Crystal record: Na2InBiIBr5 (P1)

This crystal was built from K2InBiBr6 (R3) by replacing 16.7% of the Br by I in an ordered pattern, then replacing K by Na.

Our DFT code relaxed the cell in PBEsol, with our DFT code's soft PAW datasets, plane waves to 420 eV, Gaussian smearing of 0.02 eV. That geometry also served for the hybrid HSE06 (our DFT code) and the hybrid DD-r2SCANH+SOC (our DFT code).

Computing times, on virtual CPUs of a shared Intel Xeon server
Method | k-points | One run
PBEsol (our DFT code) | 4×4×4 | 3.3 min on 1 CPU
MS-B86bl (VASP) | 4×4×4 | not given
r2SCAN (our DFT code) | 4×4×4 | 1.9 min on 1 CPU
HSE06 (our DFT code) | 2×3×2 | 2.3 min on 1 CPU
DD-r2SCANH+SOC (our DFT code) | 2×3×2 | 7.4 min on 4 CPUs
One run is the wall time to compute the 10-atom cell from scratch, at fixed geometry with those k-points, plus any analysis of its bands, orbitals and charges, which differs between methods. One run of DD-r2SCANH+SOC (our DFT code) leaves out the run for its permittivity.

The formation energy's elemental references include the Br2 molecule and the I2 molecule. DD-r2SCANH is a dielectric-dependent global hybrid on r2SCAN, whose share of exact exchange is 1/ε∞. By the cell's electronic permittivity in PBEsol, 1/ε∞ is 20.8%.

The crystal is triclinic (P1). Its primitive cell in POSCAR format:
Na2InBiIBr5
1.0
3.8415 2.3209 7.0045
-3.6395 2.2986 6.8929
0.0814 -4.3601 6.8558
Na I Br In Bi
2 1 5 1 1
Direct
0.9977 0.98 0.9877
0.4712 0.5201 0.4931
0.9125 0.2086 0.5589
0.21 0.5649 0.9163
0.5834 0.9052 0.212
0.3661 0.1165 0.6937
0.1121 0.7037 0.3648
0.6938 0.3632 0.1175
0.7876 0.7824 0.8046
0.3132 0.303 0.2989

Band gap (eV): PBEsol gives 1.86, HSE06 gives 2.47, DD-r2SCANH+SOC gives 2.11
Formation energy (eV/atom): PBEsol gives −1.123
Volume per atom (Å³): PBEsol gives 34.50
Mean static permittivity: PBEsol gives 14.4
Bulk modulus (GPa): PBEsol gives 16
Harmonic-mean hole mass (m_e): PBEsol gives 0.62

In PBEsol the gap is indirect; the valence edge is mainly Br p and In s. r2SCAN in our DFT code disagrees on the harmonic-mean hole mass, giving 0.82 m_e.

At 0 K, PBEsol finds no imaginary vibration at the zone centre.